Relaxed structures: W2SeTe3

In a sheet of W2SeTe3, one W atom in 12 (next to 2 Se and 4 Te) was replaced by V or Mo. All runs used one cell of 36 atoms, in which the atoms and the in-plane lattice relaxed.

A sheet of W2SeTe3, relaxed in r2SCAN:
36
Lattice="0 -12.1018 0 10.4911 6.0509 0 0 0 16.7415" pbc="T T F"
Te 0 -10.092 6.537
Te 0 -4.041 6.537
Te 3.497 -4.041 6.537
Te 6.994 -4.041 6.537
Te 3.497 2.01 6.537
Te 6.994 2.01 6.537
Te 1.749 -7.055 6.604
Te 5.246 -7.055 6.604
Te 8.743 -7.055 6.604
Te 1.749 -1.004 6.604
Te 5.246 -1.004 6.604
Te 8.743 -1.004 6.604
W 1.749 -11.056 8.392
W 0 -8.107 8.397
W 3.497 -8.107 8.397
W 1.749 -5.005 8.392
W 5.246 -5.005 8.392
W 8.743 -5.005 8.392
W 0 -2.057 8.397
W 3.497 -2.057 8.397
W 6.994 -2.057 8.397
W 5.246 1.046 8.392
W 8.743 1.046 8.392
W 6.994 3.994 8.397
Se 0 -10.09 9.983
Se 0 -4.039 9.983
Se 3.497 -4.039 9.983
Se 6.994 -4.039 9.983
Se 3.497 2.012 9.983
Se 6.994 2.012 9.983
Te 1.749 -7.054 10.208
Te 5.246 -7.054 10.208
Te 8.743 -7.054 10.208
Te 1.749 -1.004 10.208
Te 5.246 -1.004 10.208
Te 8.743 -1.004 10.208

V substituting for W (next to 2 Se and 4 Te) in a sheet of W2SeTe3, 1 in 12, relaxed in r2SCAN:
36
Lattice="0 -12.1108 0 10.4943 6.0554 0 0 0 16.7415" pbc="T T F"
Te 0.002 -4.048 6.525
Te 3.496 -4.048 6.525
Te 6.992 -4.04 6.521
Te 7 2.015 6.521
Te 0.023 -10.112 6.556
Te 1.749 -7.063 6.611
Te 5.25 -7.063 6.609
Te 8.75 -7.055 6.616
Te 1.749 -0.979 6.646
Te 5.243 -1 6.616
Te 8.742 -1.007 6.609
Te 3.475 1.999 6.556
V 1.749 -11.042 8.386
W 3.503 -8.111 8.399
W 1.749 -4.998 8.39
W 5.249 -4.995 8.387
W 8.719 -4.99 8.39
W 3.508 -2.093 8.401
W 6.992 -2.074 8.398
W 10.49 -2.056 8.399
W 5.273 1.066 8.39
W 8.743 1.061 8.387
W 7 3.982 8.398
W 10.484 3.962 8.401
Se 0.021 -10.114 9.955
Se 0 -4.054 9.997
Se 3.498 -4.054 9.997
Se 6.987 -4.04 10
Se 3.477 1.997 9.955
Se 7.005 2.015 10
Te 1.749 -7.06 10.204
Te 5.252 -7.057 10.203
Te 8.748 -7.052 10.2
Te 1.749 -0.974 10.17
Te 5.244 -0.997 10.2
Te 8.741 -1.002 10.203

V substituting for W (next to 2 Se and 4 Te) in a sheet of W2SeTe3, 1 in 12, relaxed in PBEsol:
36
Lattice="0 -11.902 0 10.3199 5.951 0 0 0 16.7415" pbc="T T F"
Te 0.025 -9.939 6.546
Te 0.002 -3.977 6.515
Te 3.438 -3.977 6.515
Te 6.878 -3.971 6.513
Te 3.415 1.963 6.546
Te 6.882 1.98 6.513
Te 1.72 -6.94 6.59
Te 5.163 -6.941 6.588
Te 8.603 -6.935 6.594
Te 1.72 -0.959 6.626
Te 5.157 -0.984 6.594
Te 8.597 -0.99 6.588
V 1.72 -10.857 8.385
W 3.444 -7.968 8.398
W 1.72 -4.915 8.393
W 5.161 -4.914 8.391
W 8.579 -4.911 8.394
W 3.45 -2.049 8.4
W 6.876 -2.033 8.397
W 10.316 -2.017 8.398
W 5.181 1.04 8.394
W 8.599 1.037 8.391
W 6.884 3.918 8.397
W 10.309 3.902 8.4
Se 0.029 -9.943 9.969
Se 0 -3.982 10.013
Se 3.44 -3.982 10.013
Se 6.873 -3.971 10.014
Se 3.411 1.959 9.969
Se 6.887 1.98 10.014
Te 1.72 -6.938 10.218
Te 5.163 -6.937 10.218
Te 8.602 -6.932 10.217
Te 5.157 -0.981 10.217
Te 8.596 -0.986 10.218
Te 1.72 -0.949 10.18

Mo substituting for W (next to 2 Se and 4 Te) in a sheet of W2SeTe3, 1 in 12, relaxed in r2SCAN:
36
Lattice="0 -12.1036 0 10.4941 6.0518 0 0 0 16.7415" pbc="T T F"
Te 0.002 -10.094 6.539
Te 0.001 -4.044 6.537
Te 3.497 -4.044 6.537
Te 6.995 -4.04 6.536
Te 3.496 2.009 6.539
Te 6.997 2.012 6.536
Te 1.749 -7.061 6.607
Te 5.249 -7.056 6.604
Te 8.749 -7.054 6.607
Te 1.749 -1.004 6.603
Te 5.244 -1.002 6.607
Te 8.743 -1.004 6.604
Mo 1.749 -11.06 8.388
W 3.503 -8.112 8.398
W 1.749 -5.009 8.392
W 5.247 -5.005 8.391
W 8.745 -5 8.393
W 0.006 -2.058 8.397
W 3.492 -2.058 8.397
W 6.994 -2.056 8.397
W 10.489 -2.06 8.398
W 8.745 1.047 8.391
W 5.247 1.052 8.393
W 6.998 3.996 8.397
Se 0.001 -4.042 9.983
Se 3.497 -4.042 9.983
Se 6.993 -4.037 9.983
Se 10.488 -4.038 9.983
Se 3.504 2.014 9.983
Se 6.999 2.014 9.983
Te 1.749 -7.06 10.206
Te 5.25 -7.054 10.208
Te 8.749 -7.054 10.205
Te 1.749 -1.003 10.207
Te 5.243 -1.002 10.205
Te 8.742 -1.002 10.208

Mo substituting for W (next to 2 Se and 4 Te) in a sheet of W2SeTe3, 1 in 12, relaxed in PBEsol:
36
Lattice="0 -11.896 0 10.3179 5.948 0 0 0 16.7415" pbc="T T F"
Te 0.005 -9.923 6.526
Te 0.001 -3.973 6.523
Te 3.438 -3.973 6.523
Te 6.878 -3.971 6.523
Te 3.435 1.973 6.526
Te 6.879 1.977 6.523
Te 1.72 -6.938 6.588
Te 5.16 -6.935 6.585
Te 8.6 -6.933 6.587
Te 1.72 -0.983 6.585
Te 5.157 -0.985 6.587
Te 8.597 -0.987 6.585
Mo 1.72 -10.871 8.39
W 3.443 -7.972 8.397
W 1.72 -4.922 8.395
W 5.159 -4.92 8.394
W 8.599 -4.917 8.396
W 0.005 -2.021 8.396
W 3.435 -2.021 8.396
W 6.877 -2.02 8.396
W 10.314 -2.024 8.397
W 5.158 1.031 8.396
W 8.599 1.028 8.394
W 6.88 3.928 8.396
Se -0.001 -9.919 9.999
Se 0.001 -3.972 10.001
Se 3.438 -3.972 10.001
Se 6.877 -3.969 10.001
Se 3.44 1.977 9.999
Se 6.88 1.979 10.001
Te 1.72 -6.938 10.218
Te 5.161 -6.934 10.221
Te 8.601 -6.933 10.219
Te 1.72 -0.981 10.218
Te 5.156 -0.986 10.219
Te 8.596 -0.986 10.221
